Relaxed structures: CoPt2NiSi4

Biaxial strain was applied to CoPt2NiSi4 in the (001) plane. Positive strain is tensile. Indices refer to the conventional cell of the ordered crystal (Pm). The atoms and the rest of the lattice relaxed, so that the only stress is the imposed one.

CoPt2NiSi4 (Pm), +1.5% biaxial strain in the (001) plane, relaxed in PBE:
{"group": "Pm", "cell": {"a": 5.401, "b": 3.531, "c": 5.822, "beta": 90.48}, "sites": [["Co", "1a", 0.5041, 0, 0.3064], ["Ni", "1b", 0.4961, 0.5, 0.691], ["Pt", "1a", 0.0013, 0, 0.1985], ["Pt", "1b", 0.0011, 0.5, 0.8002], ["Si", "1a", 0.2032, 0, 0.5804], ["Si", "1a", 0.6596, 0, 0.9193], ["Si", "1b", 0.3411, 0.5, 0.0901], ["Si", "1b", 0.7935, 0.5, 0.4141]]}

CoPt2NiSi4 (Pm), +3% biaxial strain in the (001) plane, relaxed in PBE:
{"group": "Pm", "cell": {"a": 5.481, "b": 3.583, "c": 5.743, "beta": 90.44}, "sites": [["Co", "1a", 0.503, 0, 0.307], ["Ni", "1b", 0.497, 0.5, 0.69], ["Pt", "1a", 0.9996, 0, 0.1984], ["Pt", "1b", 0.0029, 0.5, 0.8004], ["Si", "1a", 0.2031, 0, 0.5832], ["Si", "1a", 0.6594, 0, 0.917], ["Si", "1b", 0.3412, 0.5, 0.0926], ["Si", "1b", 0.7939, 0.5, 0.4114]]}

CoPt2NiSi4 (Pm), +4.5% biaxial strain in the (001) plane, relaxed in PBE:
{"group": "Pm", "cell": {"a": 5.56, "b": 3.635, "c": 5.654, "beta": 90.5}, "sites": [["Co", "1a", 0.5016, 0, 0.3077], ["Ni", "1b", 0.4982, 0.5, 0.6891], ["Pt", "1a", 0.9973, 0, 0.1986], ["Pt", "1b", 0.0053, 0.5, 0.8004], ["Si", "1a", 0.2038, 0, 0.5868], ["Si", "1a", 0.6583, 0, 0.9144], ["Si", "1b", 0.342, 0.5, 0.0952], ["Si", "1b", 0.7934, 0.5, 0.4079]]}

CoPt2NiSi4 (Pm), +4.5% biaxial strain in the (001) plane, other dimensions held, relaxed in PBE:
{"group": "Pm", "cell": {"a": 5.561, "b": 3.635, "c": 5.902, "beta": 90.57}, "sites": [["Co", "1a", 0.4986, 0, 0.3038], ["Ni", "1b", 0.5017, 0.5, 0.6927], ["Pt", "1a", 0.9951, 0, 0.2008], ["Pt", "1b", 0.008, 0.5, 0.7979], ["Si", "1a", 0.2035, 0, 0.5809], ["Si", "1a", 0.6623, 0, 0.9202], ["Si", "1b", 0.3377, 0.5, 0.0904], ["Si", "1b", 0.7931, 0.5, 0.4132]]}
